Relaxed structures: PtSi4

Films of PtSi4 with (101) faces were cut to different thicknesses. Each has the bulk's composition, and bare surfaces. The in-plane lattice was held at the bulk's, and all atoms relaxed.

The (101) surface of PtSi4 (P4/nbm), 3.6 Å film, relaxed in PBE (Quantum ESPRESSO):
10
Lattice="5.7507 0 0 0 7.3748 0 0 0 15.6629" pbc="T T F"
Si 1.838 0.118 6.473
Si 1.475 5.106 6.591
Si 3.366 3.802 7.055
Si 5.447 0.287 7.405
Pt 3.416 1.489 7.697
Pt 5.21 5.108 7.966
Si 3.179 6.31 8.258
Si 5.26 2.795 8.608
Si 1.4 1.491 9.072
Si 1.038 6.479 9.19

The (101) surface of PtSi4 (P4/nbm), 5.4 Å film, relaxed in PBE (Quantum ESPRESSO):
15
Lattice="5.7507 0 0 0 7.3748 0 0 0 17.4759" pbc="T T F"
Si 1.543 0.002 6.692
Si 4.243 3.967 6.711
Pt 3.057 1.908 7.058
Si 2.04 5.047 7.118
Si 5.059 0.575 7.371
Si 1.081 2.128 8.426
Si 4.041 5.991 8.374
Pt 0.206 4.398 8.738
Si 1.081 6.668 9.05
Si 4.041 2.805 9.102
Si 5.059 0.846 10.105
Si 2.04 3.749 10.358
Pt 3.057 6.888 10.418
Si 1.543 1.419 10.784
Si 4.243 4.829 10.765

The (101) surface of PtSi4 (P4/nbm), 7.3 Å film, relaxed in PBE (Quantum ESPRESSO):
20
Lattice="5.7507 0 0 0 7.3748 0 0 0 19.289" pbc="T T F"
Si 1.433 0.084 6.717
Si 4.044 4.043 6.757
Pt 2.949 1.926 7.081
Si 4.956 0.699 7.219
Si 1.924 5.176 7.18
Si 3.946 6.145 8.39
Si 0.985 2.145 8.483
Pt 0.029 4.429 8.675
Si 3.84 2.846 9.136
Si 0.869 6.793 9.096
Si 4.786 0.773 10.153
Si 2.007 4.202 10.193
Pt 2.846 6.565 10.614
Si 1.891 1.475 10.806
Si 4.68 4.85 10.899
Si 3.67 2.921 12.07
Si 0.952 5.819 12.109
Pt 5.677 1.694 12.208
Si 4.582 6.951 12.532
Si 1.443 3.536 12.572
